Relaxed structures: WV2IrO8

Films of WV2IrO8 were cut with (010) or (100) faces. Each has the bulk's composition, and bare surfaces. Indices refer to the conventional cell of the ordered crystal (Imm2). On the tetragonal axes of the simpler crystal in which W and Ir aren't told apart, (010) is of the type {100} and (100) is of the type {100}. The in-plane lattice was held at the bulk's, and all atoms relaxed.

The (010) surface of WV2IrO8 (Imm2), 9.9 Å film, spin-polarized, relaxed in PBEsol:
36
Lattice="5.6738 0 0 0 6.5663 0 0 0 22.3296" pbc="T T F"
O 0.031 3.283 6.618
O 2.818 3.283 6.583
O 4.202 1.265 7.72
W 4.242 3.283 7.671
O 4.202 5.301 7.72
Ir 0.098 0 7.801
O 1.526 1.39 7.819
O 1.526 5.176 7.819
V 1.418 3.283 7.944
V 2.696 0 8.044
O 2.912 3.283 9.171
O 5.642 3.283 9.197
O 2.802 0 9.849
O 5.639 0 9.807
W 1.294 0 11.165
V 4.301 0 11.165
O 1.403 1.95 11.165
O 4.321 1.863 11.165
Ir 2.917 3.283 11.165
V 5.502 3.283 11.165
O 1.403 4.617 11.165
O 4.321 4.703 11.165
O 2.802 0 12.48
O 5.639 0 12.523
O 5.642 3.283 13.132
O 2.912 3.283 13.159
V 2.696 0 14.285
V 1.418 3.283 14.385
Ir 0.098 0 14.528
O 1.526 1.39 14.511
O 1.526 5.176 14.511
O 4.202 1.265 14.609
O 4.202 5.301 14.609
W 4.242 3.283 14.659
O 0.031 3.283 15.712
O 2.818 3.283 15.747

The (010) surface of WV2IrO8 (Imm2), 9.9 Å film, spin-polarized, relaxed in r2SCAN:
36
Lattice="5.8647 0 0 0 6.5272 0 0 0 22.3296" pbc="T T F"
O 2.963 3.264 6.621
O 5.861 3.264 6.654
W 4.393 3.264 7.682
Ir 0.074 0 7.85
O 4.34 1.262 7.776
O 1.575 1.35 7.791
O 1.575 5.177 7.791
O 4.34 5.265 7.776
V 1.477 3.264 7.962
V 2.805 0 8.071
O 2.998 3.264 9.163
O 5.822 3.264 9.2
O 5.857 0 9.81
O 2.88 0 9.892
W 1.341 0 11.165
V 4.437 0 11.165
O 1.451 1.939 11.165
O 4.465 1.874 11.165
Ir 3.008 3.264 11.165
V 5.688 3.264 11.165
O 1.451 4.588 11.165
O 4.465 4.653 11.165
O 2.88 0 12.438
O 5.857 0 12.519
O 5.822 3.264 13.13
O 2.998 3.264 13.167
V 2.805 0 14.258
V 1.477 3.264 14.367
Ir 0.074 0 14.48
O 1.575 1.35 14.539
O 1.575 5.177 14.539
O 4.34 1.262 14.554
W 4.393 3.264 14.648
O 4.34 5.265 14.554
O 2.963 3.264 15.708
O 5.861 3.264 15.676

The (100) surface of WV2IrO8 (Imm2), 9.8 Å film, spin-polarized, relaxed in PBEsol:
36
Lattice="6.6275 0 0 0 5.6738 0 0 0 22.389" pbc="T T F"
O 0 4.228 6.35
O 0 1.289 6.711
V 0 5.456 7.515
O 2.022 5.603 7.614
O 4.606 5.603 7.614
O 2.039 2.849 7.722
O 4.588 2.849 7.722
Ir 0 2.881 7.841
V 3.314 1.339 7.996
W 3.314 4.261 8.101
O 0 4.449 9.141
O 0 1.561 9.316
O 3.314 1.463 9.743
O 3.314 4.237 9.897
O 1.342 0.038 11.194
O 5.285 0.038 11.194
Ir 3.314 0.084 11.194
W 0 1.432 11.194
V 3.314 2.685 11.194
O 1.359 2.949 11.194
O 5.268 2.949 11.194
V 0 4.331 11.194
O 3.314 4.237 12.492
O 3.314 1.463 12.646
O 0 1.561 13.073
O 0 4.449 13.248
W 3.314 4.261 14.288
V 3.314 1.339 14.393
Ir 0 2.881 14.548
O 2.039 2.849 14.667
O 4.588 2.849 14.667
O 2.022 5.603 14.775
O 4.606 5.603 14.775
V 0 5.456 14.874
O 0 1.289 15.678
O 0 4.228 16.039
